Relaxed structures: Li3OCl

In Li3OCl, one Cl atom in 8 was replaced by Se or Te. All runs used one cell of 40 atoms, in which the atoms and the lattice relaxed.

Se substituting for Cl in Li3OCl (Pm-3m), 1 in 8, spin-polarized, relaxed in PBEsol (VASP):
{"group": "Pm-3m", "cell": {"a": 7.708}, "sites": [["Cl", "1b", 0.5, 0.5, 0.5], ["Cl", "3c", 0, 0.5, 0.5], ["Cl", "3d", 0, 0, 0.5], ["Li", "12i", 0, 0.2475, 0.2475], ["Li", "12j", 0.249, 0.249, 0.5], ["O", "8g", 0.2516, 0.2516, 0.2516], ["Se", "1a", 0, 0, 0]]}

Te substituting for Cl in Li3OCl (Pm-3m), 1 in 8, spin-polarized, relaxed in PBEsol (VASP):
{"group": "Pm-3m", "cell": {"a": 7.761}, "sites": [["Cl", "1b", 0.5, 0.5, 0.5], ["Cl", "3c", 0, 0.5, 0.5], ["Cl", "3d", 0, 0, 0.5], ["Li", "12i", 0, 0.2536, 0.2536], ["Li", "12j", 0.2514, 0.2514, 0.5], ["O", "8g", 0.2536, 0.2536, 0.2536], ["Te", "1a", 0, 0, 0]]}
